Relaxed structures: Ca5Ge3O

In Ca5Ge3O, one Ge atom in 12 (site 3 of 3) was replaced by Ga or In. All runs used one cell of 36 atoms, in which the atoms and the lattice relaxed.

Ca5Ge3O (Fmmm), relaxed in PBEsol:
{"group": "Fmmm", "cell": {"a": 10.836, "b": 10.855, "c": 14.559}, "sites": [["Ca", "8e", 0.25, 0.25, 0], ["Ca", "16m", 0, 0.1577, 0.3421], ["Ca", "16n", 0.1581, 0, 0.1578], ["Ge", "8f", 0.25, 0.25, 0.25], ["Ge", "8g", 0.1147, 0, 0.5], ["Ge", "8h", 0, 0.1142, 0], ["O", "8i", 0, 0, 0.2499]]}

Ga substituting for Ge (site 3 of 3) in Ca5Ge3O (Fmmm), 1 in 12, relaxed in PBEsol:
{"group": "Amm2", "cell": {"a": 10.829, "b": 14.557, "c": 10.905}, "sites": [["Ca", "4c", 0.2456, 0, 0.0029], ["Ca", "4c", 0.2519, 0, 0.5009], ["Ca", "4d", 0, 0.1568, 0.9058], ["Ca", "4d", 0, 0.1592, 0.5912], ["Ca", "4e", 0.5, 0.1562, 0.0952], ["Ca", "4e", 0.5, 0.1598, 0.4084], ["Ca", "8f", 0.1567, 0.1562, 0.2517], ["Ca", "8f", 0.3391, 0.1603, 0.7458], ["Ga", "2b", 0.5, 0, 0.862], ["Ge", "2a", 0, 0, 0.1377], ["Ge", "2a", 0, 0, 0.368], ["Ge", "2b", 0.5, 0, 0.6402], ["Ge", "4c", 0.1154, 0, 0.7472], ["Ge", "4c", 0.3854, 0, 0.2521], ["Ge", "8f", 0.2509, 0.2456, 0.9991], ["O", "4d", 0, 0.2499, 0.2498], ["O", "4e", 0.5, 0.2494, 0.7495]]}

Ga substituting for Ge (site 3 of 3) in Ca5Ge3O (Fmmm), 1 in 12, relaxed in r2SCAN:
{"group": "Amm2", "cell": {"a": 10.927, "b": 14.721, "c": 11.001}, "sites": [["Ca", "4c", 0.2449, 0, 0.0033], ["Ca", "4c", 0.2515, 0, 0.501], ["Ca", "4d", 0, 0.1573, 0.9053], ["Ca", "4d", 0, 0.1594, 0.5917], ["Ca", "4e", 0.5, 0.1565, 0.0955], ["Ca", "4e", 0.5, 0.1603, 0.4077], ["Ca", "8f", 0.1557, 0.1562, 0.2516], ["Ca", "8f", 0.3392, 0.1612, 0.7457], ["Ga", "2b", 0.5, 0, 0.8596], ["Ge", "2a", 0, 0, 0.1389], ["Ge", "2a", 0, 0, 0.3669], ["Ge", "2b", 0.5, 0, 0.6427], ["Ge", "4c", 0.1138, 0, 0.7474], ["Ge", "4c", 0.387, 0, 0.2523], ["Ge", "8f", 0.2511, 0.2458, 0.999], ["O", "4d", 0, 0.2499, 0.2497], ["O", "4e", 0.5, 0.2495, 0.7493]]}

In substituting for Ge (site 3 of 3) in Ca5Ge3O (Fmmm), 1 in 12, relaxed in PBEsol:
{"group": "Amm2", "cell": {"a": 10.859, "b": 14.566, "c": 10.969}, "sites": [["Ca", "4c", 0.2396, 0, 0.0061], ["Ca", "4c", 0.2523, 0, 0.5007], ["Ca", "4d", 0, 0.1567, 0.904], ["Ca", "4d", 0, 0.16, 0.5911], ["Ca", "4e", 0.5, 0.1561, 0.0979], ["Ca", "4e", 0.5, 0.1614, 0.4086], ["Ca", "8f", 0.1563, 0.156, 0.2528], ["Ca", "8f", 0.3384, 0.1605, 0.7421], ["Ge", "2a", 0, 0, 0.1414], ["Ge", "2a", 0, 0, 0.3703], ["Ge", "2b", 0.5, 0, 0.6314], ["Ge", "4c", 0.1154, 0, 0.746], ["Ge", "4c", 0.3859, 0, 0.2532], ["Ge", "8f", 0.2507, 0.2432, 0.9984], ["In", "2b", 0.5, 0, 0.8703], ["O", "4d", 0, 0.2498, 0.2495], ["O", "4e", 0.5, 0.2484, 0.7495]]}

In substituting for Ge (site 3 of 3) in Ca5Ge3O (Fmmm), 1 in 12, relaxed in r2SCAN:
{"group": "Amm2", "cell": {"a": 10.954, "b": 14.735, "c": 11.066}, "sites": [["Ca", "4c", 0.239, 0, 0.0065], ["Ca", "4c", 0.2522, 0, 0.501], ["Ca", "4d", 0, 0.1573, 0.9035], ["Ca", "4d", 0, 0.1602, 0.5917], ["Ca", "4e", 0.5, 0.1561, 0.098], ["Ca", "4e", 0.5, 0.1618, 0.408], ["Ca", "8f", 0.1553, 0.156, 0.2527], ["Ca", "8f", 0.3386, 0.1615, 0.742], ["Ge", "2a", 0, 0, 0.1426], ["Ge", "2a", 0, 0, 0.3693], ["Ge", "2b", 0.5, 0, 0.6337], ["Ge", "4c", 0.1138, 0, 0.7461], ["Ge", "4c", 0.3875, 0, 0.2537], ["Ge", "8f", 0.2508, 0.2435, 0.9983], ["In", "2b", 0.5, 0, 0.8683], ["O", "4d", 0, 0.2497, 0.2495], ["O", "4e", 0.5, 0.2488, 0.7492]]}
